Relaxed structures: CrP

The outermost plane of P on both faces of a (001) film of CrP was replaced by As or Sb. The film has 12 atoms in its cell. They relaxed, at the in-plane lattice that an earlier step gave it.

A (001) film of CrP, about 9 Å thick, relaxed in PBE (GPAW) (doubtful):
12
Lattice="5.3313 0 0 0 3.0632 0 0 0 21.1406" pbc="T T F"
P 1.603 2.297 6.517
Cr 0.055 0.766 7.33
Cr 2.721 0.766 7.904
P 4.367 2.297 8.711
P 1.015 0.766 9.466
Cr 2.64 2.297 10.191
Cr 5.306 2.297 10.949
P 3.681 0.766 11.674
P 1.701 2.297 12.43
Cr 0.055 0.766 13.236
Cr 2.72 0.766 13.811
P 4.269 2.297 14.623

A (001) film of CrP, about 9 Å thick, with As for the outermost P, spin-polarized, relaxed in PBE (GPAW) (doubtful):
12
Lattice="5.3313 0 0 0 3.0632 0 0 0 21.0766" pbc="T T F"
As 1.689 2.297 6.16
Cr 0.077 0.766 7.257
Cr 2.7 0.766 7.888
P 4.299 2.297 8.617
P 1.018 0.766 9.441
Cr 2.619 2.297 10.202
Cr 5.285 2.297 10.874
P 3.683 0.766 11.636
P 1.633 2.297 12.46
Cr 0.034 0.766 13.188
Cr 2.742 0.766 13.819
As 4.354 2.297 14.916

A (001) film of CrP, about 9 Å thick, with Sb for the outermost P, spin-polarized, relaxed in PBE (GPAW):
12
Lattice="5.3313 0 0 0 3.0632 0 0 0 21.0766" pbc="T T F"
Sb 1.822 2.297 5.833
Cr 0.014 0.766 7.239
Cr 2.698 0.766 7.936
P 4.284 2.297 8.626
P 0.99 0.766 9.436
Cr 2.591 2.297 10.2
Cr 5.256 2.297 10.877
P 3.656 0.766 11.64
P 1.619 2.297 12.451
Cr 0.033 0.766 13.141
Cr 2.68 0.766 13.837
Sb 4.488 2.297 15.244
